Crystal record: CaMg3La2 (P4/mmm)

CaMg3La2 was built from SrMg3La2 (P4/mmm) by replacing Sr by Ca.

Method
Our DFT code relaxed the cell in r2SCAN, with our DFT code's soft PAW datasets, plane waves to 500 eV, Gaussian smearing of 0.1 eV. A copy was also relaxed with PBEsol (our DFT code).

Computing times, on virtual CPUs of a shared AMD EPYC server
Method | k-points | One run
r2SCAN (our DFT code) | 10×10×3 | 60 s on 1 CPU
PBEsol (our DFT code) | 10×10×3 | 31 s on 1 CPU
r2SCAN+SOC (our DFT code) | 10×10×3 | 63 s on 1 CPU
HSE06 (our DFT code) | 8×8×3 | 78 s on 4 CPUs
sX-LDA (VASP) | 10×10×4 | not given
One run is the wall time to compute the 6-atom cell from scratch, at fixed geometry with those k-points, plus any analysis of its bands, orbitals and charges, which differs between methods. sX-LDA (VASP) takes its exact exchange from every second k-point along each axis.

The plasma energy is the unscreened one, from the bands' slopes on the Fermi surface, which was sampled on a fine grid of its own, and not on the k-mesh. It is not the plasmon's energy, which is shifted by transitions between bands. Among metals that have been measured, Drude fits to optical data mostly come within 10% of such values for simple and noble metals. They are up to about 40% lower for transition metals and their compounds, and lower still for strongly correlated ones. The mean over directions is a root mean square. The resistivity is only the part that phonons cause in a perfect, ordered crystal, by the Boltzmann equation with harmonic phonons and no thermal expansion. In tests, half of 74 compounds measured 1.1 to 2 times r2SCAN's value, or 1.2 to 2.1 times PBEsol's, in part from their defects. A quarter measured more, carbides often several times as much, and a few about a third less than was computed. The mean over directions is the inverse of the mean conductivity, and is near a polycrystal's value.

Structure
data_CaMg3La2
_symmetry_space_group_name_H-M 'P4/mmm'
_symmetry_Int_Tables_number 123
_cell_length_a 3.995
_cell_length_b 3.995
_cell_length_c 11.875
_cell_angle_alpha 90
_cell_angle_beta 90
_cell_angle_gamma 90
loop_
_atom_site_label
_atom_site_fract_x
_atom_site_fract_y
_atom_site_fract_z
Mg1 0.5 0.5 0.5
Mg2 0.5 0.5 0.1671
Ca1 0 0 0
La1 0 0 0.3376

Properties
Method | Formation energy (eV/atom) | Volume per atom (Å³) | Resistivity from phonons at 300 K (mean over directions), in μΩ cm | Drude plasma energy (mean over directions), in eV
r2SCAN | −0.110 | 31.58 | 60.5 | 2.68
PBEsol | −0.088 | 30.02 | 63.2 | 2.76

It has no band gap in r2SCAN. It has none in HSE06 or sX-LDA either.

Stability
At 0 K, r2SCAN finds no imaginary vibration in a supercell of 108 atoms.